Relaxed structures: Hf3VC2As2

One point defect at a time was put into Hf3VC2As2: Hf vacancy (site 1 of 3); H interstitial. The perfect cell has 32 atoms. Its lattice was held, and the atoms relaxed.

A neutral Hf vacancy (site 1 of 3) in Hf3VC2As2 (P3m1), 32-atom cell, relaxed in r2SCAN:
{"group": "P3m1", "cell": {"a": 6.716, "c": 12.095}, "sites": [["As", "1a", 0, 0, 0.8438], ["As", "1b", "1/3", "2/3", 0.3189], ["As", "3d", 0.0092, 0.5046, 0.8403], ["As", "3d", 0.3407, 0.1704, 0.3152], ["C", "1c", "2/3", "1/3", 0.0942], ["C", "1c", "2/3", "1/3", 0.5789], ["C", "3d", 0.1607, 0.3215, 0.1025], ["C", "3d", 0.1657, 0.3313, 0.5795], ["Hf", "1a", 0, 0, 0.4736], ["Hf", "1b", "1/3", "2/3", 0.68], ["Hf", "3d", 0.3336, 0.1668, 0.6825], ["Hf", "3d", 0.334, 0.167, 0.0001], ["Hf", "3d", 0.5005, 0.0011, 0.4762], ["V", "1a", 0, 0, 0.1855], ["V", "3d", 0.0352, 0.5176, 0.1758]]}

A neutral Hf vacancy (site 1 of 3) in Hf3VC2As2 (P3m1), 32-atom cell, relaxed in PBEsol:
{"group": "P3m1", "cell": {"a": 6.606, "c": 12.197}, "sites": [["As", "1a", 0, 0, 0.8442], ["As", "1b", "1/3", "2/3", 0.3179], ["As", "3d", 0.0104, 0.5052, 0.8407], ["As", "3d", 0.3402, 0.1701, 0.3146], ["C", "1c", "2/3", "1/3", 0.0991], ["C", "1c", "2/3", "1/3", 0.5783], ["C", "3d", 0.163, 0.326, 0.103], ["C", "3d", 0.1656, 0.3313, 0.5787], ["Hf", "1a", 0, 0, 0.4741], ["Hf", "1b", "1/3", "2/3", 0.678], ["Hf", "3d", 0.3337, 0.1669, 0.0021], ["Hf", "3d", 0.3339, 0.167, 0.6801], ["Hf", "3d", 0.5003, 0.0006, 0.4763], ["V", "1a", 0, 0, 0.1848], ["V", "3d", 0.0289, 0.5145, 0.176]]}

A neutral H interstitial in Hf3VC2As2 (P3m1), 32-atom cell, relaxed in r2SCAN:
{"group": "P3m1", "cell": {"a": 6.716, "c": 12.095}, "sites": [["As", "1b", "1/3", "2/3", 0.8396], ["As", "1c", "2/3", "1/3", 0.3168], ["As", "3d", 0.1704, 0.3407, 0.3137], ["As", "3d", 0.3347, 0.1673, 0.8393], ["C", "1a", 0, 0, 0.0956], ["C", "1a", 0, 0, 0.5914], ["C", "3d", 0.5, 0, 0.0953], ["C", "3d", 0.5005, 0.001, 0.5804], ["H", "1a", 0, 0, 0.412], ["Hf", "1b", "1/3", "2/3", 0.4762], ["Hf", "1c", "2/3", "1/3", 0.683], ["Hf", "1c", "2/3", "1/3", 0.9973], ["Hf", "3d", 0.1663, 0.3326, 0.9966], ["Hf", "3d", 0.1665, 0.333, 0.6835], ["Hf", "3d", 0.3286, 0.1643, 0.4758], ["V", "1b", "1/3", "2/3", 0.1782], ["V", "3d", 0.3325, 0.1662, 0.1812]]}

A neutral H interstitial in Hf3VC2As2 (P3m1), 32-atom cell, relaxed in PBEsol:
{"group": "P3m1", "cell": {"a": 6.606, "c": 12.197}, "sites": [["As", "1b", "1/3", "2/3", 0.8394], ["As", "1c", "2/3", "1/3", 0.316], ["As", "3d", 0.1703, 0.3407, 0.3138], ["As", "3d", 0.3341, 0.167, 0.8392], ["C", "1a", 0, 0, 0.0983], ["C", "1a", 0, 0, 0.5878], ["C", "3d", 0.5002, 0.0005, 0.0981], ["C", "3d", 0.5002, 0.0005, 0.5797], ["H", "1a", 0, 0, 0.408], ["Hf", "1b", "1/3", "2/3", 0.4766], ["Hf", "1c", "2/3", "1/3", 0.6813], ["Hf", "1c", "2/3", "1/3", 0.999], ["Hf", "3d", 0.1665, 0.3329, 0.9986], ["Hf", "3d", 0.1666, 0.3333, 0.6813], ["Hf", "3d", 0.3305, 0.1652, 0.4765], ["V", "1b", "1/3", "2/3", 0.1778], ["V", "3d", 0.3325, 0.1662, 0.1805]]}
